Relaxed structures: AuBi

The outermost plane of Au on both faces of a (110) film of AuBi was replaced by Cu, Pd or Ag. The film has 10 atoms in its cell. They relaxed, at the in-plane lattice that an earlier step gave it.

A (110) film of AuBi, about 10 Å thick, relaxed in PBEsol:
10
Lattice="4.1265 0 0 0 5.8357 0 0 0 21.2492" pbc="T T F"
Au 2.063 2.918 6.539
Bi 2.063 0 6.629
Au 0 0 8.498
Bi 0 2.918 8.544
Bi 2.063 0 10.625
Au 2.063 2.918 10.625
Bi 0 2.918 12.706
Au 0 0 12.752
Bi 2.063 0 14.621
Au 2.063 2.918 14.71

A (110) film of AuBi, about 10 Å thick, relaxed in r2SCAN:
10
Lattice="4.1265 0 0 0 5.8357 0 0 0 21.2492" pbc="T T F"
Bi 2.063 0 6.544
Au 2.063 2.918 6.46
Au 0 0 8.451
Bi 0 2.918 8.508
Bi 2.063 0 10.625
Au 2.063 2.918 10.625
Bi 0 2.918 12.741
Au 0 0 12.798
Bi 2.063 0 14.705
Au 2.063 2.918 14.79

A (110) film of AuBi, about 10 Å thick, with Cu for the outermost Au, relaxed in PBEsol:
10
Lattice="4.1265 0 0 0 5.8357 0 0 0 21.171" pbc="T T F"
Bi 2.063 0 6.677
Cu 2.063 2.918 6.788
Au 0 0 8.522
Bi 0 2.918 8.493
Bi 2.063 0 10.585
Au 2.063 2.918 10.585
Au 0 0 12.649
Bi 0 2.918 12.678
Cu 2.063 2.918 14.383
Bi 2.063 0 14.494

A (110) film of AuBi, about 10 Å thick, with Cu for the outermost Au, relaxed in r2SCAN:
10
Lattice="4.1265 0 0 0 5.8357 0 0 0 21.171" pbc="T T F"
Bi 2.063 0 6.597
Cu 2.063 2.918 6.718
Bi 0 2.918 8.438
Au 0 0 8.481
Bi 2.063 0 10.585
Au 2.063 2.918 10.585
Au 0 0 12.69
Bi 0 2.918 12.733
Cu 2.063 2.918 14.453
Bi 2.063 0 14.574

A (110) film of AuBi, about 10 Å thick, with Pd for the outermost Au, relaxed in PBEsol:
10
Lattice="4.1265 0 0 0 5.8357 0 0 0 21.171" pbc="T T F"
Bi 2.063 0 6.669
Pd 2.063 2.918 6.667
Bi 0 2.918 8.409
Au 0 0 8.534
Bi 2.063 0 10.585
Au 2.063 2.918 10.585
Au 0 0 12.637
Bi 0 2.918 12.762
Bi 2.063 0 14.502
Pd 2.063 2.918 14.504

A (110) film of AuBi, about 10 Å thick, with Pd for the outermost Au, relaxed in r2SCAN:
10
Lattice="4.1265 0 0 0 5.8357 0 0 0 21.171" pbc="T T F"
Bi 2.063 0 6.588
Pd 2.063 2.918 6.59
Bi 0 2.918 8.353
Au 0 0 8.486
Bi 2.063 0 10.585
Au 2.063 2.918 10.585
Au 0 0 12.685
Bi 0 2.918 12.818
Bi 2.063 0 14.582
Pd 2.063 2.918 14.581

A (110) film of AuBi, about 10 Å thick, with Ag for the outermost Au, relaxed in PBEsol:
10
Lattice="4.1265 0 0 0 5.8357 0 0 0 21.171" pbc="T T F"
Ag 2.063 2.918 6.468
Bi 2.063 0 6.601
Au 0 0 8.468
Bi 0 2.918 8.586
Bi 2.063 0 10.585
Au 2.063 2.918 10.585
Bi 0 2.918 12.585
Au 0 0 12.703
Bi 2.063 0 14.569
Ag 2.063 2.918 14.702

A (110) film of AuBi, about 10 Å thick, with Ag for the outermost Au, relaxed in r2SCAN:
10
Lattice="4.1265 0 0 0 5.8357 0 0 0 21.171" pbc="T T F"
Ag 2.063 2.918 6.365
Bi 2.063 0 6.494
Au 0 0 8.406
Bi 0 2.918 8.585
Bi 2.063 0 10.585
Au 2.063 2.918 10.585
Bi 0 2.918 12.586
Au 0 0 12.765
Bi 2.063 0 14.677
Ag 2.063 2.918 14.806
